Relaxed structures: IrCo3Si4

One point defect at a time was put into IrCo3Si4: Si vacancy (next to 6 Co, 1 Ir and 6 Si); Co vacancy; Si-on-Co antisite. The perfect cell has 32 atoms. Its lattice was held, and the atoms relaxed.

IrCo3Si4 (R3), relaxed in PBEsol:
{"group": "R3", "cell": {"a": 6.339, "c": 7.788}, "sites": [["Co", "9b", 0.1025, 0.6973, 0.5504], ["Ir", "3a", 0, 0, 0.3569], ["Si", "3a", 0, 0, 0.668], ["Si", "9b", 0.0322, 0.2632, 0.108]]}

A neutral Si vacancy (next to 6 Co, 1 Ir and 6 Si) in IrCo3Si4 (R3), 32-atom cell, spin-polarized, relaxed in PBEsol:
{"group": "R3", "cell": {"a": 12.678, "c": 7.788}, "sites": [["Co", "9b", 0.0132, 0.6307, 0.8846], ["Co", "9b", 0.0166, 0.1334, 0.8882], ["Co", "9b", 0.0371, 0.2157, 0.218], ["Co", "9b", 0.1761, 0.4593, 0.2081], ["Ir", "3a", 0, 0, 0.3592], ["Ir", "9b", 0.1667, 0.3335, 0.692], ["Si", "9b", 0.0027, 0.5034, 0.6677], ["Si", "9b", 0.0496, 0.8521, 0.4471], ["Si", "9b", 0.0545, 0.3526, 0.4401], ["Si", "9b", 0.1309, 0.1131, 0.1084], ["Si", "9b", 0.1582, 0.7008, 0.4367]]}

A neutral Co vacancy in IrCo3Si4 (R3), 32-atom cell, relaxed in PBEsol:
31
Lattice="0 7.3199 2.596 6.3392 3.6599 -2.596 -6.3392 3.6599 -2.596" pbc="T T T"
Co 0.935 4.964 -3.511
Co -2.522 7.698 -3.494
Si 3.167 5.488 -2.6
Si -3.145 5.581 -2.552
Si -0.021 10.997 -2.588
Ir -0.034 7.319 -2.355
Si -4.763 3.482 -1.754
Si 1.555 3.488 -1.769
Si -0.602 5.093 -1.769
Si 2.232 7.896 -1.756
Si -1.636 8.977 -1.764
Si 2.541 10.593 -1.799
Si 5.708 5.097 -1.747
Si -4.051 7.825 -1.732
Si -0.956 13.371 -1.729
Co 0.91 1.263 -0.891
Co -2.508 4.112 -0.922
Co -4.71 5.657 -0.91
Co 1.625 5.652 -0.911
Co 4.091 6.755 -0.923
Co -5.708 9.537 -0.881
Co 0.634 9.567 -0.921
Co -1.573 11.154 -0.906
Si 0.015 7.322 0.033
Ir 0.008 3.649 0.179
Ir -3.158 9.123 0.162
Ir 3.145 9.146 0.198
Si 2.526 6.937 0.842
Si -0.938 9.694 0.827
Si -1.61 5.291 0.852
Co -1.59 7.431 1.652

A neutral Si-on-Co antisite in IrCo3Si4 (R3), 32-atom cell, relaxed in PBEsol:
32
Lattice="0 7.3199 2.596 6.3392 3.6599 -2.596 -6.3392 3.6599 -2.596" pbc="T T T"
Co 0.978 4.963 -3.498
Co -2.571 7.609 -3.333
Si -3.276 5.4 -2.702
Si 3.187 5.464 -2.595
Si 0.015 10.994 -2.584
Ir -0.055 7.311 -2.385
Si -0.508 4.995 -1.814
Si 5.627 5.041 -1.781
Si 2.237 7.892 -1.786
Si -1.58 9.096 -1.805
Si -4.779 3.521 -1.726
Si 1.587 3.478 -1.718
Si -4.185 7.946 -1.741
Si 2.437 10.675 -1.664
Si -0.948 13.359 -1.748
Si 4.806 8.886 -1.633
Co 0.928 1.251 -0.865
Co -2.476 4.219 -0.943
Co 1.606 5.686 -0.92
Si -2.245 6.674 -0.923
Co 4.083 6.727 -0.947
Co 0.581 9.535 -0.882
Co -1.561 11.195 -0.907
Co -4.622 5.762 -0.85
Si 0.14 7.357 0.026
Ir 3.158 9.152 0.119
Ir -0.019 3.592 0.174
Ir -3.156 9.184 0.159
Si 2.535 6.936 0.832
Si -0.935 9.688 0.826
Co -1.593 7.454 1.558
Co 0.604 5.874 1.711
